Tetragonal MgSnSeTe from first principles

MgSnSeTe was built from PbSnSeTe (P4/mmm; itself made from PbSnTe2 by substitution) by replacing Pb by Mg.

How was it computed?
The geometry is from PBE (GPAW, 550 eV cutoff) under symmetry constraints. Values from the machine-learned potential PET-MAD-S 1.6 follow a separate relaxation.

Computing times, on virtual CPUs of a shared server
Method | k-points | One run
PBE (GPAW) | 8×8×6 | 92 s on 2 CPUs
r2SCAN (VASP) | 8×8×6 | not given
PET-MAD-S 1.6 | n/a | under 1 s on 1 CPU
One run is the wall time to compute the 4-atom cell from scratch, at fixed geometry with those k-points, plus any analysis of its bands, orbitals and charges, which differs between methods.

A machine-learned potential finds that this structure, once disturbed, distorts and gains at least 17 meV per atom.

Where are the atoms?
The crystal is tetragonal (P4/mmm). Its primitive cell in extended XYZ format, in Å:
4
Lattice="4.2213 0 0 0 0 -4.2213 0 6.135 0" pbc="T T T"
Se 0 3.067 0
Sn 2.111 3.067 -2.111
Te 2.111 0 -2.111
Mg 0 0 0

Mg has 2 Se at 3.07 and 4 Te at 2.98 Å; Sn has 4 Se at 2.98 and 2 Te at 3.07 Å.

What does the calculation predict?
Property | Method and value
Formation energy (eV/atom) | PBE gives −0.605, PET-MAD-S 1.6 gives −0.698
Volume per atom (Å³) | PBE gives 27.33, PET-MAD-S 1.6 gives 26.90
Bulk modulus (GPa) | PET-MAD-S 1.6 gives 49

It has no band gap in PBE.

What is known of its stability?
At 0 K, PET-MAD-S 1.6 finds it unstable, with imaginary vibration at the zone centre (down to 108i cm⁻¹).